Mo3Ru5 (P-6m2)

The starting structure is that of Ru (P6_3/mmc), with 3/8 of the Ru replaced by Mo in one ordered arrangement.

Method
Structure relaxed by r2SCAN in our DFT code. Relaxed separately: PBEsol (our DFT code).

Computing times, on virtual CPUs of a shared Intel Xeon server
Method | k-points | One run
r2SCAN (our DFT code) | 15×15×2 | 1.8 min on 1 CPU
PBEsol (our DFT code) | 15×15×2 | 64 s on 1 CPU
r2SCAN-L (VASP) | 15×15×2 | not given
MS2 (VASP) | 15×15×2 | not given
HSE06 (our DFT code) | 12×12×2 | 73 s on 6 CPUs
One run is the wall time to compute the 8-atom cell from scratch, at fixed geometry with those k-points, plus any analysis of its bands, orbitals and charges, which differs between methods.

The resistivity is only the part that phonons cause in a perfect, ordered crystal, by the Boltzmann equation with harmonic phonons and no thermal expansion. In tests, half of 74 compounds measured 1.1 to 2 times r2SCAN's value, or 1.2 to 2.1 times PBEsol's, in part from their defects. A quarter measured more, carbides often several times as much, and a few about a third less than was computed. The mean over directions is the inverse of the mean conductivity, and is near a polycrystal's value.

Structure
The crystal is hexagonal (P-6m2). Its primitive cell in JSON:
{"lattice_angstrom": [[2.7411, 0.0, 0.0], [-1.3706, 2.3739, 0.0], [0.0, 0.0, 17.5418]], "species": ["Mo", "Mo", "Mo", "Ru", "Ru", "Ru", "Ru", "Ru"], "fractional": [[0.6667, 0.3333, 0.0], [0.6667, 0.3333, 0.2531], [0.6667, 0.3333, 0.7469], [0.3333, 0.6667, 0.8737], [0.3333, 0.6667, 0.1263], [0.3333, 0.6667, 0.3789], [0.6667, 0.3333, 0.5], [0.3333, 0.6667, 0.6211]]}

Stability
At 0 K, r2SCAN finds no imaginary vibration in a supercell of 400 atoms. In r2SCAN it is unstable against its elements.

Properties
Formation energy (eV/atom): r2SCAN gives 0.074, PBEsol gives 0.055
Volume per atom (Å³): r2SCAN gives 14.27, PBEsol gives 14.06
Resistivity from phonons at 300 K (mean over directions), in μΩ cm: r2SCAN gives 22.6, PBEsol gives 19.3
Bulk modulus (GPa): PBEsol gives 312

It has no band gap in r2SCAN, and the states at the Fermi level are mainly Ru d and Mo d. It has none in HSE06 either.